Relaxed structures: Al3BP3Sb

In Al3BP3Sb, every P atom was replaced by N or As. Each began in the structure of Al3BP3Sb, and the atoms and the lattice relaxed within its symmetry.

Al3BP3Sb (Amm2), relaxed in PBEsol (VASP):
{"group": "Amm2", "cell": {"a": 3.819, "b": 7.631, "c": 10.935}, "sites": [["Al", "2a", 0, 0, 0.9959], ["Al", "4e", 0.5, 0.2303, 0.2579], ["B", "2a", 0, 0, 0.4877], ["P", "2b", 0.5, 0, 0.1192], ["P", "4d", 0, 0.221, 0.3861], ["Sb", "2b", 0.5, 0, 0.6091]]}

Al3BP3Sb (Amm2), relaxed in LAK (VASP):
{"group": "Amm2", "cell": {"a": 3.856, "b": 7.699, "c": 11.031}, "sites": [["Al", "2a", 0, 0, 0.9988], ["Al", "4e", 0.5, 0.2308, 0.258], ["B", "2a", 0, 0, 0.4857], ["P", "2b", 0.5, 0, 0.1212], ["P", "4d", 0, 0.2236, 0.3849], ["Sb", "2b", 0.5, 0, 0.6086]]}

Al3BP3Sb (Amm2), relaxed in OFR2 (VASP):
{"group": "Amm2", "cell": {"a": 3.82, "b": 7.634, "c": 10.933}, "sites": [["Al", "2a", 0, 0, 0.9972], ["Al", "4e", 0.5, 0.2314, 0.2576], ["B", "2a", 0, 0, 0.4873], ["P", "2b", 0.5, 0, 0.1204], ["P", "4d", 0, 0.2232, 0.3853], ["Sb", "2b", 0.5, 0, 0.6092]]}

Al3BN3Sb (Amm2), unstable to distortion according to a learned potential, relaxed in PBEsol (VASP):
{"group": "Amm2", "cell": {"a": 3.156, "b": 7.826, "c": 8.469}, "sites": [["Al", "2a", 0, 0, 0.9753], ["Al", "4e", 0.5, 0.1807, 0.2615], ["B", "2a", 0, 0, 0.4581], ["N", "2b", 0.5, 0, 0.1047], ["N", "4d", 0, 0.1674, 0.3808], ["Sb", "2b", 0.5, 0, 0.6773]]}

Al3BN3Sb (Amm2), unstable to distortion according to a learned potential, relaxed in OFR2 (VASP):
{"group": "Amm2", "cell": {"a": 3.161, "b": 7.826, "c": 8.471}, "sites": [["Al", "2a", 0, 0, 0.9749], ["Al", "4e", 0.5, 0.1808, 0.2612], ["B", "2a", 0, 0, 0.4591], ["N", "2b", 0.5, 0, 0.1043], ["N", "4d", 0, 0.1683, 0.3804], ["Sb", "2b", 0.5, 0, 0.6786]]}

Al3BAs3Sb (Amm2), relaxed in PBEsol (VASP):
{"group": "Amm2", "cell": {"a": 3.929, "b": 7.886, "c": 11.257}, "sites": [["Al", "2a", 0, 0, 0.9964], ["Al", "4e", 0.5, 0.2367, 0.2553], ["As", "2b", 0.5, 0, 0.1208], ["As", "4d", 0, 0.2243, 0.3856], ["B", "2a", 0, 0, 0.4926], ["Sb", "2b", 0.5, 0, 0.6084]]}

Al3BAs3Sb (Amm2), relaxed in LAK (VASP):
{"group": "Amm2", "cell": {"a": 3.981, "b": 7.975, "c": 11.384}, "sites": [["Al", "2a", 0, 0, 0.9988], ["Al", "4e", 0.5, 0.2368, 0.2553], ["As", "2b", 0.5, 0, 0.1224], ["As", "4d", 0, 0.2268, 0.3845], ["B", "2a", 0, 0, 0.4909], ["Sb", "2b", 0.5, 0, 0.6084]]}

Al3BAs3Sb (Amm2), relaxed in OFR2 (VASP):
{"group": "Amm2", "cell": {"a": 3.927, "b": 7.878, "c": 11.239}, "sites": [["Al", "2a", 0, 0, 0.9969], ["Al", "4e", 0.5, 0.2367, 0.2552], ["As", "2b", 0.5, 0, 0.1211], ["As", "4d", 0, 0.2259, 0.3849], ["B", "2a", 0, 0, 0.4926], ["Sb", "2b", 0.5, 0, 0.6092]]}

Al3BAs3Sb (Amm2), held on the lattice of Al3BP3Sb, relaxed in r2SCAN (VASP):
{"group": "Amm2", "cell": {"a": 3.829, "b": 7.647, "c": 10.951}, "sites": [["Al", "2a", 0, 0, 0.9945], ["Al", "4e", 0.5, 0.2357, 0.2557], ["As", "2b", 0.5, 0, 0.1191], ["As", "4d", 0, 0.2247, 0.3852], ["B", "2a", 0, 0, 0.4942], ["Sb", "2b", 0.5, 0, 0.6105]]}

Al3BAs3Sb (Amm2), held on the lattice of Al3BP3Sb, relaxed in PBEsol (VASP):
{"group": "Amm2", "cell": {"a": 3.82, "b": 7.631, "c": 10.932}, "sites": [["Al", "2a", 0, 0, 0.9917], ["Al", "4e", 0.5, 0.2343, 0.2557], ["As", "2b", 0.5, 0, 0.117], ["As", "4d", 0, 0.2217, 0.386], ["B", "2a", 0, 0, 0.4964], ["Sb", "2b", 0.5, 0, 0.6115]]}

Al3BAs3Sb (Amm2), held on the lattice of Al3BP3Sb, relaxed in OFR2 (VASP):
{"group": "Amm2", "cell": {"a": 3.821, "b": 7.634, "c": 10.931}, "sites": [["Al", "2a", 0, 0, 0.9944], ["Al", "4e", 0.5, 0.2364, 0.2556], ["As", "2b", 0.5, 0, 0.1192], ["As", "4d", 0, 0.2248, 0.3852], ["B", "2a", 0, 0, 0.4945], ["Sb", "2b", 0.5, 0, 0.6102]]}
